Relaxed structures: CdS

Films of CdS with (110) faces were cut to different thicknesses. Each has the bulk's composition, and bare surfaces. The in-plane lattice was held at the bulk's, and all atoms relaxed.

The (110) surface of CdS (F-43m), 4.2 Å film, relaxed in LDA (SIESTA):
4
Lattice="4.0838 0 0 0 5.7754 0 0 0 15.0987" pbc="T T F"
S 0 1.665 6.319
Cd 2.042 2.667 7.245
Cd 0 5.554 7.853
S 2.042 4.553 8.779

The (110) surface of CdS (F-43m), 8.4 Å film, relaxed in LDA (SIESTA):
8
Lattice="4.0838 0 0 0 5.7754 0 0 0 19.296" pbc="T T F"
S 0 1.485 6.387
Cd 2.042 2.61 7.131
Cd 0 0.11 8.44
S 2.042 4.459 8.75
S 0 1.571 10.546
Cd 2.042 2.997 10.856
Cd 0 5.498 12.165
S 2.042 4.372 12.909

The (110) surface of CdS (F-43m), 12.6 Å film, relaxed in LDA (SIESTA):
12
Lattice="4.0838 0 0 0 5.7754 0 0 0 23.4934" pbc="T T F"
S 0 1.423 6.456
Cd 2.042 2.566 7.158
Cd 0 0.087 8.545
S 2.042 4.428 8.762
S 0 1.521 10.647
Cd 2.042 2.97 10.82
Cd 0 0.082 12.673
S 2.042 4.408 12.846
S 0 1.541 14.731
Cd 2.042 2.974 14.949
Cd 0 5.454 16.336
S 2.042 4.31 17.037

The (110) surface of CdS (F-43m), 16.8 Å film, relaxed in LDA (SIESTA):
16
Lattice="4.0838 0 0 0 5.7754 0 0 0 27.6907" pbc="T T F"
S 0 1.395 6.517
Cd 2.042 2.545 7.205
Cd 0 0.071 8.614
S 2.042 4.409 8.806
S 0 1.493 10.723
Cd 2.042 2.944 10.854
Cd 0 0.068 12.771
S 2.042 4.4 12.869
S 0 1.513 14.822
Cd 2.042 2.956 14.92
Cd 0 0.057 16.837
S 2.042 4.381 16.968
S 0 1.521 18.884
Cd 2.042 2.959 19.076
Cd 0 5.433 20.486
S 2.042 4.283 21.174
